Relaxed structures: AgGa3Al

One point defect at a time was put into AgGa3Al: Ga vacancy (next to 3 Ag and 9 Ga); Ga vacancy (next to 3 Al and 9 Ga). The perfect cell has 40 atoms. Its lattice was held, and the atoms relaxed.

AgGa3Al (P63mc), relaxed in r2SCAN+D4:
{"group": "P6_3mc", "cell": {"a": 2.954, "c": 22.081}, "sites": [["Ag", "2b", "1/3", "2/3", 0.9999], ["Al", "2a", 0, 0, 0.198], ["Ga", "2a", 0, 0, 0.3991], ["Ga", "2b", "1/3", "2/3", 0.2975], ["Ga", "2b", "1/3", "2/3", 0.5996]]}

A neutral Ga vacancy (next to 3 Ag and 9 Ga) in AgGa3Al (P63mc), 40-atom cell, relaxed in r2SCAN:
{"group": "P3m1", "cell": {"a": 5.942, "c": 22.207}, "sites": [["Ag", "1b", "1/3", "2/3", 0.5017], ["Ag", "1c", "2/3", "1/3", 0.9982], ["Ag", "3d", 0.1645, 0.3291, 0.9958], ["Ag", "3d", 0.3322, 0.1661, 0.5016], ["Al", "1a", 0, 0, 0.1965], ["Al", "1a", 0, 0, 0.6993], ["Al", "3d", 0.0001, 0.5001, 0.1958], ["Al", "3d", 0.5015, 0.0029, 0.7013], ["Ga", "1a", 0, 0, 0.3997], ["Ga", "1b", "1/3", "2/3", 0.0967], ["Ga", "1b", "1/3", "2/3", 0.7986], ["Ga", "1c", "2/3", "1/3", 0.2958], ["Ga", "1c", "2/3", "1/3", 0.6013], ["Ga", "3d", 0.1673, 0.3346, 0.2962], ["Ga", "3d", 0.168, 0.3359, 0.6018], ["Ga", "3d", 0.3205, 0.1602, 0.8008], ["Ga", "3d", 0.3307, 0.1654, 0.0967], ["Ga", "3d", 0.5001, 0.0002, 0.8984], ["Ga", "3d", 0.5003, 0.0006, 0.4002]]}

A neutral Ga vacancy (next to 3 Ag and 9 Ga) in AgGa3Al (P63mc), 40-atom cell, relaxed in PBEsol:
{"group": "P3m1", "cell": {"a": 5.928, "c": 22.105}, "sites": [["Ag", "1b", "1/3", "2/3", 0.5012], ["Ag", "1c", "2/3", "1/3", 0.9985], ["Ag", "3d", 0.1642, 0.3283, 0.9961], ["Ag", "3d", 0.3323, 0.1661, 0.501], ["Al", "1a", 0, 0, 0.1964], ["Al", "1a", 0, 0, 0.6991], ["Al", "3d", 0.0005, 0.5002, 0.1957], ["Al", "3d", 0.5014, 0.0028, 0.7008], ["Ga", "1a", 0, 0, 0.4005], ["Ga", "1b", "1/3", "2/3", 0.0952], ["Ga", "1b", "1/3", "2/3", 0.7987], ["Ga", "1c", "2/3", "1/3", 0.2963], ["Ga", "1c", "2/3", "1/3", 0.5996], ["Ga", "3d", 0.0005, 0.5003, 0.9], ["Ga", "3d", 0.1672, 0.3344, 0.2968], ["Ga", "3d", 0.1677, 0.3354, 0.6003], ["Ga", "3d", 0.3217, 0.1608, 0.8017], ["Ga", "3d", 0.3308, 0.1654, 0.0958], ["Ga", "3d", 0.5002, 0.0004, 0.4009]]}

A neutral Ga vacancy (next to 3 Ag and 9 Ga) in AgGa3Al (P63mc), 40-atom cell, relaxed in r2SCAN+D4:
{"group": "P3m1", "cell": {"a": 5.907, "c": 22.081}, "sites": [["Ag", "1b", "1/3", "2/3", 0.5015], ["Ag", "1c", "2/3", "1/3", 0.9982], ["Ag", "3d", 0.1645, 0.3289, 0.9956], ["Ag", "3d", 0.3324, 0.1662, 0.5015], ["Al", "1a", 0, 0, 0.1966], ["Al", "1a", 0, 0, 0.6993], ["Al", "3d", 0.0002, 0.5001, 0.196], ["Al", "3d", 0.5015, 0.0029, 0.7014], ["Ga", "1a", 0, 0, 0.3995], ["Ga", "1b", "1/3", "2/3", 0.0967], ["Ga", "1b", "1/3", "2/3", 0.7986], ["Ga", "1c", "2/3", "1/3", 0.2959], ["Ga", "1c", "2/3", "1/3", 0.6013], ["Ga", "3d", 0.1672, 0.3345, 0.2964], ["Ga", "3d", 0.1679, 0.3358, 0.6018], ["Ga", "3d", 0.32, 0.16, 0.801], ["Ga", "3d", 0.3307, 0.1653, 0.0968], ["Ga", "3d", 0.5001, 0.0003, 0.8982], ["Ga", "3d", 0.5003, 0.0006, 0.4]]}

A neutral Ga vacancy (next to 3 Al and 9 Ga) in AgGa3Al (P63mc), 40-atom cell, relaxed in r2SCAN:
{"group": "P3m1", "cell": {"a": 5.942, "c": 22.207}, "sites": [["Ag", "1a", 0, 0, 0.0021], ["Ag", "1c", "2/3", "1/3", 0.4872], ["Ag", "3d", 0.1673, 0.3346, 0.4989], ["Ag", "3d", 0.5007, 0.0014, 0.0042], ["Al", "1b", "1/3", "2/3", 0.2031], ["Al", "1b", "1/3", "2/3", 0.6957], ["Al", "3d", 0.3141, 0.157, 0.2023], ["Al", "3d", 0.3337, 0.1668, 0.697], ["Ga", "1a", 0, 0, 0.5984], ["Ga", "1b", "1/3", "2/3", 0.3949], ["Ga", "1b", "1/3", "2/3", 0.9024], ["Ga", "1c", "2/3", "1/3", 0.1074], ["Ga", "1c", "2/3", "1/3", 0.7975], ["Ga", "3d", 0.1667, 0.3334, 0.1025], ["Ga", "3d", 0.1673, 0.3346, 0.7969], ["Ga", "3d", 0.3082, 0.1541, 0.393], ["Ga", "3d", 0.3355, 0.1678, 0.9018], ["Ga", "3d", 0.5039, 0.0077, 0.5967], ["Ga", "3d", 0.5073, 0.0146, 0.2958]]}

A neutral Ga vacancy (next to 3 Al and 9 Ga) in AgGa3Al (P63mc), 40-atom cell, relaxed in PBEsol:
{"group": "P3m1", "cell": {"a": 5.928, "c": 22.105}, "sites": [["Ag", "1a", 0, 0, 0.0015], ["Ag", "1c", "2/3", "1/3", 0.4885], ["Ag", "3d", 0.1668, 0.3336, 0.4986], ["Ag", "3d", 0.5007, 0.0015, 0.0039], ["Al", "1b", "1/3", "2/3", 0.2011], ["Al", "1b", "1/3", "2/3", 0.6957], ["Al", "3d", 0.3152, 0.1576, 0.2025], ["Al", "3d", 0.3338, 0.1669, 0.6968], ["Ga", "1a", 0, 0, 0.5973], ["Ga", "1b", "1/3", "2/3", 0.3976], ["Ga", "1b", "1/3", "2/3", 0.9033], ["Ga", "1c", "2/3", "1/3", 0.106], ["Ga", "1c", "2/3", "1/3", 0.798], ["Ga", "3d", 0.1656, 0.3312, 0.1011], ["Ga", "3d", 0.1671, 0.3342, 0.7976], ["Ga", "3d", 0.3109, 0.1555, 0.3938], ["Ga", "3d", 0.3355, 0.1678, 0.9026], ["Ga", "3d", 0.5035, 0.007, 0.5955], ["Ga", "3d", 0.5042, 0.0084, 0.2964]]}

A neutral Ga vacancy (next to 3 Al and 9 Ga) in AgGa3Al (P63mc), 40-atom cell, relaxed in r2SCAN+D4:
{"group": "P3m1", "cell": {"a": 5.907, "c": 22.081}, "sites": [["Ag", "1a", 0, 0, 0.0019], ["Ag", "1c", "2/3", "1/3", 0.4874], ["Ag", "3d", 0.1672, 0.3344, 0.4987], ["Ag", "3d", 0.5007, 0.0014, 0.004], ["Al", "1b", "1/3", "2/3", 0.2028], ["Al", "1b", "1/3", "2/3", 0.6959], ["Al", "3d", 0.3144, 0.1572, 0.2024], ["Al", "3d", 0.3337, 0.1668, 0.6972], ["Ga", "1a", 0, 0, 0.5984], ["Ga", "1b", "1/3", "2/3", 0.3949], ["Ga", "1b", "1/3", "2/3", 0.9022], ["Ga", "1c", "2/3", "1/3", 0.1073], ["Ga", "1c", "2/3", "1/3", 0.7977], ["Ga", "3d", 0.1666, 0.3332, 0.1025], ["Ga", "3d", 0.1673, 0.3347, 0.7971], ["Ga", "3d", 0.3084, 0.1542, 0.3928], ["Ga", "3d", 0.3353, 0.1676, 0.9015], ["Ga", "3d", 0.5037, 0.0075, 0.5968], ["Ga", "3d", 0.5068, 0.0136, 0.296]]}
